Relaxed structures: CaNiGa6

In CaNiGa6, one Ga atom in 24 (9-fold site) was replaced by Al or In. All runs used one cell of 32 atoms, in which the atoms and the lattice relaxed.

CaNiGa6 (P4/mmm), relaxed in HISS:
{"group": "P4/mmm", "cell": {"a": 4.187, "c": 8.031}, "sites": [["Ca", "1a", 0, 0, 0], ["Ga", "2h", 0.5, 0.5, 0.1505], ["Ga", "4i", 0, 0.5, 0.3378], ["Ni", "1b", 0, 0, 0.5]]}

Al substituting for Ga (9-fold site) in CaNiGa6 (P4/mmm), 1 in 24, relaxed in r2SCAN:
32
Lattice="0 8.3586 0 -8.3686 0 0 4.1843 4.1793 8.0657" pbc="T T T"
Ca -4.184 0.001 0.004
Ca -4.184 4.178 0.004
Ga -6.294 2.09 1.195
Ga -2.075 2.09 1.195
Ga -6.282 6.269 1.219
Ga -2.086 6.269 1.219
Ga -4.184 2.09 2.693
Ga -6.297 4.163 2.719
Ga -2.071 4.163 2.719
Ga -4.184 6.269 2.709
Ga 0 6.269 2.74
Ga -6.297 8.375 2.719
Ga -2.071 8.375 2.719
Al 0 2.09 2.762
Ni -4.184 4.176 4.013
Ni 0 4.168 4.05
Ni -4.184 8.362 4.013
Ni 0 8.37 4.05
Ga -2.1 4.175 5.343
Ga 2.1 4.175 5.343
Ga -4.184 6.269 5.33
Ga -2.1 8.363 5.343
Ga 2.1 8.363 5.343
Ga -4.184 10.448 5.331
Ga 0 6.269 5.359
Ga 0 10.448 5.383
Ga -2.094 6.269 6.849
Ga 2.094 6.269 6.849
Ga -2.1 10.448 6.866
Ga 2.1 10.448 6.866
Ca -4.184 4.177 8.052
Ca -4.184 8.361 8.052

Al substituting for Ga (9-fold site) in CaNiGa6 (P4/mmm), 1 in 24, relaxed in PBEsol:
32
Lattice="0 8.3023 0 -8.3071 0 0 4.1536 4.1511 8.0835" pbc="T T T"
Ca -4.154 0.002 0.003
Ca -4.154 4.15 0.003
Ga -6.248 2.076 1.191
Ga -2.059 2.076 1.191
Ga -6.237 6.227 1.212
Ga -2.07 6.227 1.212
Ga -4.154 2.076 2.698
Ga -6.249 4.137 2.722
Ga -2.058 4.137 2.722
Ga -4.154 6.227 2.713
Ga 0 6.227 2.745
Ga -6.249 8.316 2.722
Ga -2.058 8.316 2.722
Al 0 2.076 2.769
Ni -4.154 4.149 4.022
Ni -4.154 8.305 4.022
Ni 0 4.143 4.06
Ni 0 8.311 4.06
Ga -4.154 6.227 5.344
Ga -4.154 10.378 5.342
Ga -2.085 4.147 5.357
Ga 2.085 4.147 5.357
Ga 0 6.227 5.374
Ga -2.085 8.306 5.357
Ga 2.085 8.306 5.357
Ga 0 10.378 5.395
Ga -2.079 6.227 6.873
Ga 2.079 6.227 6.873
Ga -2.086 10.378 6.888
Ga 2.086 10.378 6.888
Ca -4.154 4.148 8.07
Ca -4.154 8.305 8.07

Al substituting for Ga (9-fold site) in CaNiGa6 (P4/mmm), 1 in 24, relaxed in HSE06:
32
Lattice="0 8.3913 0 -8.3978 0 0 4.1989 4.1956 8.1285" pbc="T T T"
Ca -4.199 4.194 0.015
Ca -4.199 8.393 0.015
Ga -6.32 2.098 1.205
Ga -2.078 2.098 1.205
Ga -6.306 6.293 1.226
Ga -2.092 6.293 1.226
Ga -4.199 2.098 2.721
Ga -6.316 4.181 2.742
Ga -2.082 4.181 2.742
Ga -4.199 6.293 2.737
Ga -6.316 8.406 2.742
Ga -2.082 8.406 2.742
Al 0 2.098 2.787
Ga 0 6.293 2.765
Ni -4.199 4.193 4.048
Ni -4.199 8.394 4.048
Ni 0 4.18 4.074
Ni 0 8.407 4.074
Ga -2.104 4.192 5.38
Ga 2.104 4.192 5.38
Ga -4.199 6.293 5.371
Ga 0 6.293 5.394
Ga -2.104 8.395 5.38
Ga 2.104 8.395 5.38
Ga -4.199 10.489 5.37
Ga 0 10.489 5.418
Ga -2.097 6.293 6.905
Ga 2.097 6.293 6.905
Ga -2.104 10.489 6.921
Ga 2.104 10.489 6.921
Ca -4.199 4.194 8.109
Ca -4.199 8.393 8.109

Al substituting for Ga (9-fold site) in CaNiGa6 (P4/mmm), 1 in 24, relaxed in HISS:
32
Lattice="0 8.357 0 -8.3728 0 0 4.1864 4.1785 8.0425" pbc="T T T"
Ca -4.186 4.179 0.003
Ca -4.186 8.357 0.003
Ga -6.294 2.089 1.198
Ga -2.078 2.089 1.198
Ga -6.285 6.268 1.22
Ga -2.087 6.268 1.22
Ga -4.186 2.089 2.693
Ga -6.296 4.164 2.714
Ga -2.077 4.164 2.714
Ga -4.186 6.268 2.707
Ga 0 6.268 2.736
Ga -6.296 8.371 2.714
Ga -2.077 8.371 2.714
Al 0 2.089 2.758
Ni -4.186 4.176 4.005
Ni 0 4.163 4.033
Ni -4.186 8.359 4.005
Ni 0 8.373 4.033
Ga -2.098 4.173 5.321
Ga 2.098 4.173 5.321
Ga -4.186 6.268 5.315
Ga 0 6.268 5.339
Ga -2.098 8.362 5.321
Ga 2.098 8.362 5.321
Ga -4.186 10.446 5.313
Ga 0 10.446 5.366
Ga -2.093 6.268 6.824
Ga 2.093 6.268 6.824
Ga -2.101 10.446 6.842
Ga 2.101 10.446 6.842
Ca -4.186 4.178 8.03
Ca -4.186 8.358 8.03

In substituting for Ga (9-fold site) in CaNiGa6 (P4/mmm), 1 in 24, relaxed in r2SCAN:
32
Lattice="0 8.4049 0 -8.4181 0 0 4.209 4.2025 8.1008" pbc="T T T"
Ga -6.211 2.101 1.177
Ga -2.207 2.101 1.177
Ga -6.325 6.304 1.217
Ga -2.093 6.304 1.217
In 0 2.101 2.683
Ga -6.301 4.223 2.74
Ga -2.117 4.223 2.74
Ga -4.209 6.304 2.73
Ga 0 6.304 2.75
Ga -6.301 8.385 2.74
Ga -2.117 8.385 2.74
Ga -4.209 2.101 2.759
Ni -4.209 4.204 4.062
Ni 0 4.253 4.114
Ni -4.209 8.403 4.062
Ni 0 8.354 4.114
Ga -2.11 4.202 5.371
Ga 2.11 4.202 5.371
Ga -4.209 6.304 5.365
Ga 0 6.304 5.399
Ga -2.11 8.405 5.371
Ga 2.11 8.405 5.371
Ga -4.209 10.506 5.376
Ga 0 10.506 5.429
Ga -2.11 6.304 6.875
Ga 2.11 6.304 6.875
Ga -2.112 10.506 6.892
Ga 2.112 10.506 6.892
Ca -4.209 4.198 8.045
Ca -4.209 8.41 8.045
Ca 0 4.184 8.057
Ca 0 8.424 8.057

In substituting for Ga (9-fold site) in CaNiGa6 (P4/mmm), 1 in 24, relaxed in PBEsol:
32
Lattice="0 8.3462 0 -8.3537 0 0 4.1768 4.1731 8.1195" pbc="T T T"
Ga -6.154 2.087 1.174
Ga -2.2 2.087 1.174
Ga -6.274 6.26 1.211
Ga -2.079 6.26 1.211
In 0 2.087 2.677
Ga -6.252 4.194 2.745
Ga -2.102 4.194 2.745
Ga -4.177 6.26 2.736
Ga -6.252 8.325 2.745
Ga -2.102 8.325 2.745
Ga -4.177 2.087 2.774
Ga 0 6.26 2.755
Ni -4.177 4.175 4.075
Ni 0 4.222 4.122
Ni -4.177 8.344 4.075
Ni 0 8.298 4.122
Ga -2.094 4.172 5.387
Ga 2.094 4.172 5.387
Ga -4.177 6.26 5.378
Ga 0 6.26 5.415
Ga -2.094 8.347 5.387
Ga 2.094 8.347 5.387
Ga -4.177 10.433 5.395
Ga 0 10.433 5.431
Ga -2.098 6.26 6.9
Ga 2.098 6.26 6.9
Ga -2.095 10.433 6.916
Ga 2.095 10.433 6.916
Ca -4.177 4.17 8.069
Ca 0 4.152 8.064
Ca -4.177 8.349 8.069
Ca 0 8.367 8.064

In substituting for Ga (9-fold site) in CaNiGa6 (P4/mmm), 1 in 24, relaxed in HSE06:
32
Lattice="0 8.44 0 -8.4464 0 0 4.2232 4.22 8.1626" pbc="T T T"
Ga -6.237 2.11 1.187
Ga -2.209 2.11 1.187
Ga -6.347 6.33 1.224
Ga -2.1 6.33 1.224
In 0 2.11 2.713
Ga -4.223 2.11 2.784
Ga -6.321 4.24 2.764
Ga -2.125 4.24 2.764
Ga -4.223 6.33 2.756
Ga 0 6.33 2.778
Ga -6.321 8.42 2.764
Ga -2.125 8.42 2.764
Ni -4.223 4.221 4.091
Ni 0 4.269 4.142
Ni -4.223 8.439 4.091
Ni 0 8.391 4.142
Ga -2.116 4.22 5.407
Ga 2.116 4.22 5.407
Ga -4.223 6.33 5.399
Ga 0 6.33 5.435
Ga -2.116 8.44 5.407
Ga 2.116 8.44 5.407
Ga -4.223 10.55 5.412
Ga 0 10.55 5.465
Ga -2.118 6.33 6.93
Ga 2.118 6.33 6.93
Ga -2.119 10.55 6.945
Ga 2.119 10.55 6.945
Ca -4.223 4.217 8.11
Ca 0 4.201 8.121
Ca -4.223 8.443 8.11
Ca 0 8.459 8.121

In substituting for Ga (9-fold site) in CaNiGa6 (P4/mmm), 1 in 24, relaxed in HISS:
32
Lattice="0 8.4032 0 -8.4198 0 0 4.2099 4.2016 8.0779" pbc="T T T"
Ga -6.22 2.101 1.181
Ga -2.2 2.101 1.181
Ga -6.325 6.302 1.218
Ga -2.095 6.302 1.218
In 0 2.101 2.688
Ga -6.302 4.221 2.735
Ga -2.118 4.221 2.735
Ga -4.21 6.302 2.727
Ga 0 6.302 2.745
Ga -6.302 8.384 2.735
Ga -2.118 8.384 2.735
Ga -4.21 2.101 2.751
Ni -4.21 4.203 4.048
Ni -4.21 8.402 4.048
Ni 0 4.251 4.099
Ni 0 8.354 4.099
Ga -2.11 4.202 5.349
Ga 2.11 4.202 5.349
Ga -4.21 6.302 5.347
Ga -2.11 8.403 5.349
Ga 2.11 8.403 5.349
Ga 0 6.302 5.377
Ga -4.21 10.504 5.354
Ga 0 10.504 5.413
Ga -2.109 6.302 6.852
Ga 2.109 6.302 6.852
Ga -2.114 10.504 6.868
Ga 2.114 10.504 6.868
Ca -4.21 4.197 8.03
Ca 0 4.184 8.038
Ca -4.21 8.408 8.03
Ca 0 8.421 8.038
